Trigonal Sb3TeSe2 from first principles

This crystal was built from Bi3TeSe2 (P-3m1; itself made from BiSe by substitution) by replacing Bi by Sb.

Method
We optimised the atoms and lattice with plane-wave PBE+D3(BJ) in VASP, keeping the symmetry. We then ran the hybrid HSE06 (VASP) on the result.

Computing times, on virtual CPUs of a shared server
Method | k-points | One run
PBE+D3(BJ) (VASP) | 7×7×1 | not given
r2SCAN+D3(BJ) (GPAW) | 7×7×1 | 9.5 min on 2 CPUs
HSE06 (VASP) | 4×4×1 | not given
One run is the wall time to compute the 12-atom cell from scratch, at fixed geometry with those k-points, plus any analysis of its bands, orbitals and charges, which differs between methods.

The HSE06 k-mesh misses a band edge, which was reached by a step of 0.32 eV along the PBE+D3(BJ) bands. Spin-orbit coupling is left out of the properties listed below, though the crystal holds Te.

Structure
The crystal is trigonal (P-3m1). Its primitive cell in POSCAR format:
Sb3TeSe2
1.0
4.1635 0 0
-2.0817 3.6057 0
0 0 22.4455
Se Te Sb
4 2 6
Direct
0 0 0.636
0 0 0.364
0.6667 0.3333 0.9486
0.3333 0.6667 0.0514
0.6667 0.3333 0.2076
0.3333 0.6667 0.7924
0.6667 0.3333 0.4641
0.3333 0.6667 0.5359
0.6667 0.3333 0.7035
0.3333 0.6667 0.2965
0 0 0.8828
0 0 0.1172

Properties
Band gap (eV): HSE06 gives 0.09
Formation energy (eV/atom): PBE+D3(BJ) gives −0.169
Volume per atom (Å³): PBE+D3(BJ) gives 28.08